Relaxed structures: Zr2InAl

In Zr2InAl, a fraction x of the Al atoms was replaced by Ga. Every composition used one cell of 16 atoms with 4 of these sites, and the atoms and the lattice relaxed.

Zr2InAl (P4/mmm), relaxed in r2SCAN (VASP):
{"group": "P4/mmm", "cell": {"a": 3.072, "c": 8.723}, "sites": [["Al", "1d", 0.5, 0.5, 0.5], ["In", "1c", 0.5, 0.5, 0], ["Zr", "2g", 0, 0, 0.2694]]}

Zr2InAl (P4/mmm), relaxed in PBEsol (VASP):
{"group": "P4/mmm", "cell": {"a": 3.047, "c": 8.635}, "sites": [["Al", "1d", 0.5, 0.5, 0.5], ["In", "1c", 0.5, 0.5, 0], ["Zr", "2g", 0, 0, 0.2688]]}

Zr8In4Al3Ga (I4/mmm), relaxed in PBEsol (VASP):
{"group": "I4/mmm", "cell": {"a": 6.096, "c": 17.185}, "sites": [["Al", "2a", 0, 0, 0], ["Al", "4c", 0, 0.5, 0], ["Ga", "2b", 0, 0, 0.5], ["In", "4d", 0, 0.5, 0.25], ["In", "4e", 0, 0, 0.2499], ["Zr", "16m", 0.2494, 0.2494, 0.3849]]}

Zr4In2AlGa (P4/mmm), relaxed in r2SCAN (VASP):
{"group": "P4/mmm", "cell": {"a": 4.347, "c": 8.649}, "sites": [["Al", "1d", 0.5, 0.5, 0.5], ["Ga", "1b", 0, 0, 0.5], ["In", "1a", 0, 0, 0], ["In", "1c", 0.5, 0.5, 0], ["Zr", "4i", 0, 0.5, 0.271]]}

Zr4In2AlGa (P4/mmm), relaxed in PBEsol (VASP):
{"group": "P4/mmm", "cell": {"a": 4.31, "c": 8.557}, "sites": [["Al", "1d", 0.5, 0.5, 0.5], ["Ga", "1b", 0, 0, 0.5], ["In", "1a", 0, 0, 0], ["In", "1c", 0.5, 0.5, 0], ["Zr", "4i", 0, 0.5, 0.2707]]}

Zr8In4AlGa3 (I4/mmm), relaxed in PBEsol (VASP):
{"group": "I4/mmm", "cell": {"a": 6.101, "c": 17.011}, "sites": [["Al", "2a", 0, 0, 0], ["Ga", "2b", 0, 0, 0.5], ["Ga", "4c", 0, 0.5, 0], ["In", "4d", 0, 0.5, 0.25], ["In", "4e", 0, 0, 0.2498], ["Zr", "16m", 0.2493, 0.2493, 0.3859]]}

Zr2InGa (P4/mmm), relaxed in r2SCAN (VASP):
{"group": "P4/mmm", "cell": {"a": 3.078, "c": 8.565}, "sites": [["Ga", "1d", 0.5, 0.5, 0.5], ["In", "1c", 0.5, 0.5, 0], ["Zr", "2g", 0, 0, 0.2733]]}

Zr2InGa (P4/mmm), relaxed in PBEsol (VASP):
{"group": "P4/mmm", "cell": {"a": 3.053, "c": 8.46}, "sites": [["Ga", "1d", 0.5, 0.5, 0.5], ["In", "1c", 0.5, 0.5, 0], ["Zr", "2g", 0, 0, 0.273]]}
